Relaxed structures: InGaAl2Sb4

One point defect at a time was put into InGaAl2Sb4: Sb vacancy; Sb interstitial. The perfect cell has 32 atoms. Its lattice was held, and the atoms relaxed.

InGaAl2Sb4 (P-42m), relaxed in r2SCAN:
{"group": "P-42m", "cell": {"a": 7.823, "c": 3.189}, "sites": [["Al", "2e", 0, 0.5, 0], ["Ga", "1c", 0, 0, 0.5], ["In", "1b", 0.5, 0.5, 0.5], ["Sb", "4n", 0.2408, 0.2408, 0.2339]]}

A neutral Sb vacancy in InGaAl2Sb4 (P-42m), 32-atom cell, relaxed in r2SCAN:
31
Lattice="0 7.8226 -6.3771 7.8226 0 -6.3771 -7.8226 0 -6.3771" pbc="T T T"
Sb -1.777 6.046 -15.199
Sb 2.025 6.005 -13.502
Al 0.14 3.919 -13.161
Sb 1.978 1.978 -12.063
Sb -1.829 5.993 -12.069
Sb 6.007 6.007 -12.04
In 3.981 3.981 -11.362
Ga 0.105 0.105 -11.104
In -3.809 4.014 -10.987
Sb 1.929 5.89 -10.265
Sb -1.763 2.029 -10.204
Sb -5.793 6.059 -10.204
Al -3.825 0.064 -9.661
Al -7.759 3.997 -9.661
Al 3.987 0.071 -9.23
Al 0.071 3.987 -9.23
In -5.908 1.915 -8.731
Sb 1.932 1.932 -8.668
Sb -1.922 5.9 -8.714
Ga -0.037 7.785 -8.229
In 4.013 4.013 -7.947
Ga 0.059 0.059 -7.646
Sb 5.996 1.886 -7.109
Sb -1.817 2.025 -7.125
Sb 1.886 5.996 -7.109
Al -3.903 0.14 -6.784
Al 3.976 0.075 -6.205
Al 0.075 3.976 -6.205
Sb 1.975 1.975 -5.565
Ga 0.06 0.06 -4.645
Sb -1.933 1.929 -3.888

A neutral Sb vacancy in InGaAl2Sb4 (P-42m), 32-atom cell, relaxed in PBEsol:
31
Lattice="0 7.8048 -6.2437 7.8048 0 -6.2437 -7.8048 0 -6.2437" pbc="T T T"
Al 0.075 3.978 -15.541
Sb -1.767 6.038 -14.841
Sb 2.07 5.93 -13.222
Al 0.091 3.955 -12.58
Sb 1.914 1.914 -11.701
Sb -1.806 5.999 -11.713
Sb 6.03 6.03 -11.744
In 3.971 3.971 -11.456
In -3.821 3.984 -10.791
Ga 0.068 0.068 -10.74
Sb 2.024 5.95 -10.098
Sb -1.836 1.966 -10.042
Sb -5.839 5.968 -10.042
Al 0.07 4 -9.416
Al -3.827 0.075 -9.297
Sb 1.926 1.926 -8.572
In -5.861 1.943 -8.51
Sb -1.955 5.85 -8.547
Ga -0.054 7.75 -7.981
In 3.99 3.99 -7.896
Ga 0.079 0.079 -7.421
Sb -1.875 2.07 -6.978
Sb 5.983 1.902 -6.944
Sb 1.902 5.983 -6.944
Al -3.85 0.091 -6.336
Al 3.964 0.078 -6.126
Al 0.078 3.964 -6.126
Sb 1.958 1.958 -5.443
Ga 0.082 0.082 -4.484
Sb -1.855 2.024 -3.854
Al -3.805 0.07 -3.172
